Relaxed structures: Mo6NiRh

Biaxial strain was applied to Mo6NiRh in the (110) plane. Positive strain is tensile. The atoms and the rest of the lattice relaxed, so that the only stress is the imposed one.

Mo6NiRh (Pm-3), -1% biaxial strain in the (110) plane, relaxed in PBE (VASP):
{"group": "P2/m", "cell": {"a": 4.937, "b": 4.886, "c": 4.937, "beta": 91.17}, "sites": [["Mo", "2k", 0, 0.2473, 0.5], ["Mo", "2m", 0.4973, 0, 0.753], ["Mo", "2n", 0.2475, 0.5, 0.9989], ["Ni", "1a", 0, 0, 0], ["Rh", "1h", 0.5, 0.5, 0.5]]}

Mo6NiRh (Pm-3), +1% biaxial strain in the (110) plane, relaxed in PBE (VASP):
{"group": "P2/m", "cell": {"a": 4.936, "b": 4.985, "c": 4.937, "beta": 91.13}, "sites": [["Mo", "2j", 0.5, 0.2472, 0], ["Mo", "2m", 0.2476, 0, 0.5034], ["Mo", "2n", 0.0006, 0.5, 0.7531], ["Ni", "1a", 0, 0, 0], ["Rh", "1h", 0.5, 0.5, 0.5]]}

Mo6NiRh (Pm-3), +2% biaxial strain in the (110) plane, relaxed in PBE (VASP):
{"group": "P2/m", "cell": {"a": 4.937, "b": 5.034, "c": 4.94, "beta": 92.24}, "sites": [["Mo", "2j", 0.5, 0.2471, 0], ["Mo", "2m", 0.2481, 0, 0.5066], ["Mo", "2n", 0.0013, 0.5, 0.7534], ["Ni", "1a", 0, 0, 0], ["Rh", "1h", 0.5, 0.5, 0.5]]}

Mo6NiRh (Pm-3), +2% biaxial strain in the (110) plane, other dimensions held, relaxed in PBE (VASP):
{"group": "P2/m", "cell": {"a": 4.985, "b": 5.034, "c": 4.985, "beta": 91.13}, "sites": [["Mo", "2k", 0, 0.2471, 0.5], ["Mo", "2m", 0.4957, 0, 0.7524], ["Mo", "2n", 0.2468, 0.5, 0.9995], ["Ni", "1a", 0, 0, 0], ["Rh", "1h", 0.5, 0.5, 0.5]]}
